Monoclinic N4S5 from first principles

N4S5 was derived from P4S5 (P21) by replacing P by N.

The geometry is from r2SCAN+D3(BJ) (our DFT code, 500 eV cutoff) under symmetry constraints. Single-point runs followed with the hybrid HSE06+D3(BJ) (VASP).

Computing times, on virtual CPUs of a shared AMD EPYC server
Method | k-points | One run
r2SCAN+D3(BJ) (our DFT code) | 4×2×4 | 61 s on 1 CPU
r2SCAN+D3(BJ)-ATM (our DFT code) | 4×2×4 | 37 s on 1 CPU
TASK (VASP) | 4×2×4 | not given
DD-RSH-CAM (VASP) | 3×1×2 | not given
HSE06+D3(BJ) (VASP) | 3×1×2 | not given
One run is the wall time to compute the 18-atom cell from scratch, at fixed geometry with those k-points, plus any analysis of its bands, orbitals and charges, which differs between methods. One run of DD-RSH-CAM (VASP) leaves out the run for its permittivity.

An atom moved by 2.3 Å as the cell relaxed, so its bonds may not be those that it was built with. The cell's proportions changed by 22% as it relaxed. The formation energy's elemental references include the S8 molecule.

Method | Band gap (eV) | Formation energy (eV/atom) | Volume per atom (Å³)
r2SCAN+D3(BJ) | 0.86 | 0.624 | 19.52
HSE06+D3(BJ) | 1.66 | n/a | n/a

In r2SCAN+D3(BJ) the gap is indirect; the valence edge is mainly S p and N p; the conduction edge is mainly S p and N p. The hybrid DD-RSH-CAM in the program VASP disagrees on the band gap, giving 2.28 eV. The machine-learned potential PET-OMAD-S+D3(BJ) has no result, as it relaxes the crystal to another structure.

At 0 K, r2SCAN+D3(BJ) finds no imaginary vibration at the zone centre. In r2SCAN+D3(BJ) it is unstable against its elements.

The crystal is monoclinic (P21). Its primitive cell in POSCAR format:
N4S5
1.0
5.9906 0 0.5446
0 10.4453 0
-1.8215 0 5.4485
N S
8 10
Direct
0.8207 0.5151 0.0368
0.1793 0.0151 0.9632
0.9724 0.3031 0.9238
0.0276 0.8031 0.0762
0.1504 0.7715 0.9408
0.8496 0.2715 0.0592
0.5702 0.0302 0.3509
0.4298 0.5302 0.6491
0.2315 0.8957 0.7737
0.7685 0.3957 0.2263
0.3763 0.113 0.1155
0.6237 0.613 0.8845
0.0426 0.4624 0.9177
0.9574 0.9624 0.0823
0.7352 0.1348 0.5212
0.2648 0.6348 0.4788
0.5765 0.8754 0.3676
0.4235 0.3754 0.6324